Relaxed structures: KLiO

In KLiO, every K atom was replaced by Rb or Cs. Each began in the structure of KLiO, and the atoms and the lattice relaxed within its symmetry.

KLiO (P4/nmm), relaxed in TPSS (VASP):
{"group": "P4/nmm", "origin": 2, "cell": {"a": 3.557, "c": 6.546}, "sites": [["K", "2c", 0.25, 0.25, 0.6781], ["Li", "2a", 0.25, 0.75, 0], ["O", "2c", 0.25, 0.25, 0.157]]}

KLiO (P4/nmm), relaxed in LDA (SIESTA):
{"group": "P4/nmm", "origin": 2, "cell": {"a": 3.501, "c": 5.926}, "sites": [["K", "2c", 0.25, 0.25, 0.6569], ["Li", "2a", 0.25, 0.75, 0], ["O", "2c", 0.25, 0.25, 0.17]]}

RbLiO (P4/nmm), relaxed in PBEsol (Quantum ESPRESSO) (doubtful):
{"group": "P4/nmm", "origin": 2, "cell": {"a": 3.505, "c": 8.146}, "sites": [["Li", "2a", 0.25, 0.75, 0], ["O", "2c", 0.25, 0.25, 0.1245], ["Rb", "2c", 0.25, 0.25, 0.7175]]}

RbLiO (P4/nmm), relaxed in TPSS (VASP) (doubtful: it relaxed to a cell whose proportions differ from the given one's by over 8%):
{"group": "P4/nmm", "origin": 2, "cell": {"a": 3.551, "c": 9.593}, "sites": [["Li", "2a", 0.25, 0.75, 0], ["O", "2c", 0.25, 0.25, 0.1053], ["Rb", "2c", 0.25, 0.25, 0.7576]]}

RbLiO (P4/nmm), relaxed in LDA (SIESTA) (doubtful: it relaxed to a cell whose proportions differ from the given one's by over 8%):
{"group": "P4/nmm", "origin": 2, "cell": {"a": 3.473, "c": 7.095}, "sites": [["Li", "2a", 0.25, 0.75, 0], ["O", "2c", 0.25, 0.25, 0.142], ["Rb", "2c", 0.25, 0.25, 0.6821]]}

CsLiO (P4/nmm), relaxed in TPSS (VASP) (doubtful: it relaxed to a cell whose proportions differ from the given one's by over 8%):
{"group": "P4/nmm", "origin": 2, "cell": {"a": 3.617, "c": 9.683}, "sites": [["Cs", "2c", 0.25, 0.25, 0.7442], ["Li", "2a", 0.25, 0.75, 0], ["O", "2c", 0.25, 0.25, 0.1018]]}

CsLiO (P4/nmm), relaxed in LDA (SIESTA):
{"group": "P4/nmm", "origin": 2, "cell": {"a": 3.503, "c": 8.112}, "sites": [["Cs", "2c", 0.25, 0.25, 0.6992], ["Li", "2a", 0.25, 0.75, 0], ["O", "2c", 0.25, 0.25, 0.1211]]}

RbLiO (P4/nmm), held on the lattice of KLiO, relaxed in PBEsol (Quantum ESPRESSO):
{"group": "P4/nmm", "origin": 2, "cell": {"a": 3.531, "c": 6.179}, "sites": [["Li", "2a", 0.25, 0.75, 0], ["O", "2c", 0.25, 0.25, 0.1541], ["Rb", "2c", 0.25, 0.25, 0.6623]]}

RbLiO (P4/nmm), held on the lattice of KLiO, relaxed in TPSS (VASP):
{"group": "P4/nmm", "origin": 2, "cell": {"a": 3.557, "c": 6.546}, "sites": [["Li", "2a", 0.25, 0.75, 0], ["O", "2c", 0.25, 0.25, 0.149], ["Rb", "2c", 0.25, 0.25, 0.6696]]}

RbLiO (P4/nmm), held on the lattice of KLiO, relaxed in LDA (SIESTA):
{"group": "P4/nmm", "origin": 2, "cell": {"a": 3.5, "c": 5.931}, "sites": [["Li", "2a", 0.25, 0.75, 0], ["O", "2c", 0.25, 0.25, 0.1556], ["Rb", "2c", 0.25, 0.25, 0.658]]}
